Computed properties of TiIrGe (P-62m)

TiIrGe was built from TiIrGe (Pnma) by relaxing it anew from a structure of space group P-62m.

Method
We optimised the atoms and lattice with plane-wave r2SCAN in our DFT code, keeping the symmetry. For comparison we relaxed it with the hybrid HSE06 (our DFT code), PBEsol (our DFT code) and the machine-learned potential MACE-MPA-0.

Computing times, on virtual CPUs of a shared AMD EPYC server
Method | k-points | One run
r2SCAN (our DFT code) | 6×6×8 | 58 s on 1 CPU
PBEsol (our DFT code) | 6×6×8 | 26 s on 1 CPU
LAK (VASP) | 6×6×8 | not given
TM (VASP) | 6×6×8 | not given
HSE06 (our DFT code) | 6×6×8 | 53 s on 8 CPUs
MACE-MPA-0 | n/a | under 1 s on 1 CPU
One run is the wall time to compute the 9-atom cell from scratch, at fixed geometry with those k-points, plus any analysis of its bands, orbitals and charges, which differs between methods.

A machine-learned potential finds that this structure, once disturbed, distorts and gains at least 11 meV per atom. HSE06 tends to make a metal's bands too wide and its moments too large, so a GGA is often nearer to measurement. The density of states is a broadened average over interpolated bands, and can be 20% or more from the value at the Fermi level itself.

Structure
data_TiIrGe
_symmetry_space_group_name_H-M 'P-62m'
_symmetry_Int_Tables_number 189
_cell_length_a 6.401
_cell_length_b 6.401
_cell_length_c 3.861
_cell_angle_alpha 90
_cell_angle_beta 90
_cell_angle_gamma 120
loop_
_atom_site_label
_atom_site_fract_x
_atom_site_fract_y
_atom_site_fract_z
Ti1 0 0.4263 0
Ge1 0 0 0
Ge2 0.3333 0.6667 0.5
Ir1 0 0.7494 0.5

Properties
Property | r2SCAN | HSE06 | PBEsol | MACE-MPA-0
Formation energy (eV/atom) | −0.768 | −0.852 | −0.741 | −0.685
Volume per atom (Å³) | 15.22 | 15.07 | 15.01 | 15.36
Bulk modulus (GPa) | 213 | 223 | 215 | 208
Density of states at E_F (states/eV per atom) | 0.65 | 0.40 | 0.72 | n/a
Shear modulus (GPa) | 92 | 100 | 91 | 73
Debye temperature from elasticity (K) | 381 | 397 | 380 | 343

It has no band gap in r2SCAN, and the states at the Fermi level are mainly Ti d and Ir d. It has none in HSE06 either.

Experiment
A sample of this composition has been made, with a cell that fits Pnma (Meena et al., 2025).

Stability
At 0 K, PBEsol finds it unstable, with imaginary vibration at the zone centre (down to 69i cm⁻¹). In r2SCAN another structure, of space group Pnma, lies 11 meV/atom lower.